Tetragonal Rb2KFe2F7 from first principles

The starting structure is that of K3Ni2F7 (I4/mmm), with Ni replaced by Fe, and the K on one of its sites replaced by Rb.

VASP relaxed the atoms and the lattice in PBE+U, with PBE PAW potentials (F, K_sv, Fe_pv, Rb_sv), a 520 eV cutoff, Gaussian smearing of 0.05 eV, U = 5.3 eV on Fe d and 4×4×4 k-points along the computed cell's own vectors. r2SCAN was run once at that geometry, with no U, from the same starting spins. The spins are collinear and spin–orbit coupling is left out, so no moment has an orbital part. An atom's moment is the part within a sphere round it, so the atoms' moments needn't add up to the cell's. In a test, such moments on V to Ni lay typically 0.2 to 0.4 μB from measured ordered moments. In a test, a search of spin orders like the one below ended with antiparallel spins for three in four known antiferromagnets, and with parallel ones for seven in eight ferromagnets.

Computing times, on virtual CPUs of a shared Intel Xeon server
Method | k-points | Work | Runs | Total CPU time
PBE+U (VASP) | 4×4×4 | 1 cell of 24 atoms, relaxed | 9 | 5.9 h
r2SCAN (VASP) | 4×4×4 | 1 cell of 24 atoms, fixed geometry | 1 | 2.5 h
A total includes any relaxation, mostly from another method's geometry, and further runs for band edges, spin states, other properties or references, whose cells and meshes can differ.

The PBE+U formation energy is against the pure elements, each relaxed by the same method but with no U on Fe. It includes the fitted corrections of Wang et al. (2021) that the Materials Project uses: −0.462 eV for each F and −2.256 eV for each Fe. In a test on known compounds, such values lay typically 0.05 eV per atom from measured enthalpies, and over 0.18 in one case of ten. It doesn't show whether the crystal is stable against other compounds.

The crystal is tetragonal (I4/mmm). Its 24-atom cell in fractional coordinates:
a, b, c = 6.047, 6.047, 11.363 Å; α, β, γ = 105.43°, 90°, 90°
F 0 0 0
F 0.25 0.6586 0.8171
F 0.75 0.6586 0.8171
F 0.75 0.3414 0.1829
F 0.25 0.3414 0.1829
F 0.5 0.6869 0.3738
F 0.5 0.3131 0.6262
F 0.5 0.5 0
F 0.75 0.1586 0.8171
F 0.25 0.1586 0.8171
F 0.25 0.8414 0.1829
F 0.75 0.8414 0.1829
F 0 0.1869 0.3738
F 0 0.8131 0.6262
K 0.5 0 0
K 0 0.5 0
Fe 0.5 0.5937 0.1874
Fe 0.5 0.4063 0.8126
Fe 0 0.0937 0.1874
Fe 0 0.9063 0.8126
Rb 0.5 0.8176 0.6351
Rb 0.5 0.1824 0.3649
Rb 0 0.3176 0.6351
Rb 0 0.6824 0.3649

Spin moments in μB, in the same order of atoms:
PBE+U: 0.00 0.00 0.00 0.00 0.00 0.03 −0.03 0.00 0.00 0.00 0.00 0.00 −0.03 0.03 0.00 0.00 3.77 −3.77 −3.77 3.77 0.00 0.00 0.00 0.00
r2SCAN: 0.00 0.00 0.00 0.00 0.00 0.05 −0.05 0.00 0.00 0.00 0.00 0.00 −0.05 0.05 0.00 0.00 3.67 −3.67 −3.67 3.67 0.00 0.00 0.00 0.00

Property | Method and value
Net spin moment of the 24-atom cell | PBE+U gives 0.00 μB, r2SCAN gives 0.00 μB
Formation energy | PBE+U gives −2.832 eV/atom
Volume | PBE+U gives 16.69 Å³ per atom

In PBE+U the state given has antiparallel spins that cancel, and a gap at the computed k-points. Its spins started with sizes of 5 μB on Fe. The cell was doubled to hold this order. The crystal was first relaxed from a start with parallel spins, and two other patterns of signs were then tried at that geometry. The lower lay 19 meV per atom of Fe below the first state, so it was relaxed in its turn and is the one given. The first had parallel spins, with a net moment of 16.00 μB for this cell. An order that wasn't tried may lie lower. The relaxation kept the symmetry of the atoms and their starting spins. Any distortions of under 0.02 Å were then averaged out.